Relaxed structures: Ba2LaRuO6

In Ba2LaRuO6, one Ba atom in 6 was replaced by Na, Ca or Sc. All runs used one cell of 30 atoms, in which the atoms and the lattice relaxed.

Ba2LaRuO6 (R-3), spin-polarized, not the ground state, relaxed in r2SCAN+rVV10:
{"group": "R-3", "cell": {"a": 6.066, "c": 14.615}, "sites": [["Ba", "6c", 0, 0, 0.2519], ["La", "3a", 0, 0, 0], ["O", "18f", 0.0333, 0.4712, 0.2435], ["Ru", "3b", 0, 0, 0.5]]}
